Pb2SSe (P-4m2)

This crystal was derived from Zn2SSe (R3m) by rearranging the S and Se atoms into a pattern of space group P-4m2, then replacing Zn by Pb.

How was it computed?
VASP relaxed the cell in PBE, with PBE PAW potentials (S, Se, Pb_d), a 450 eV cutoff, Gaussian smearing of 0.02 eV. That geometry also served for the hybrid HSE06 (VASP).

Computing times, on virtual CPUs of a shared server
Method | k-points | One run
PBE (VASP) | 7×7×5 | 47 s on 1 CPU
TPSS (VASP) | 7×7×5 | 5.1 min on 1 CPU
HSE06 (VASP) | 4×4×3 | 5.1 min on 2 CPUs
One run is the wall time to compute the 4-atom cell from scratch, at fixed geometry with those k-points, plus any analysis of its bands, orbitals and charges, which differs between methods.

A machine-learned potential finds that this structure, once disturbed, distorts and gains at least 67 meV per atom. Spin-orbit coupling is left out of the properties listed below, though the crystal holds Pb. The formation energy's elemental references include the S8 molecule.

Where are the atoms?
The crystal is tetragonal (P-4m2). Its primitive cell in JSON:
{"lattice_angstrom": [[2.3928, 1.3834, -3.913], [2.3962, -4.1484, -0.0014], [-4.7818, -2.7608, -3.9002]], "species": ["S", "Se", "Pb", "Pb"], "fractional": [[0.4985, 0.0, 0.7492], [0.9985, 0.5, 0.2492], [0.9985, 0.0, 0.9858], [0.4985, 0.5, 0.5127]]}

What does the calculation predict?
Property | PBE | HSE06
Band gap (eV) | 0.52 | 1.00
Formation energy (eV/atom) | −0.377 | n/a
Volume per atom (Å³) | 38.79 | n/a
Harmonic-mean electron mass (m_e) | 0.462 | n/a

In PBE the gap is indirect; the valence edge is mainly S p, Se p and Pb s; the conduction edge is mainly Pb p. Local-orbital LDA in the program CP2K disagrees on the band gap, giving 0.00 eV. The machine-learned potential PET-MAD-S 1.6 has no result, as it relaxes the crystal to another structure.

What has been measured?
A sample of this composition has been made, with a cell that fits Fm-3m (Safrani et al., 2015).

What is known of its stability?
The polar vibrations of monochalcogenides of Ge, Sn or Pb are sensitive to the pseudopotential, the basis and, with a narrow gap or none, the k-mesh. Under one functional, two programs can differ on them by tens of cm⁻¹, and even on whether the cell is stable, so a difference between methods needn't come from the functional. At 0 K, PBE finds a vibration that is very soft or unstable.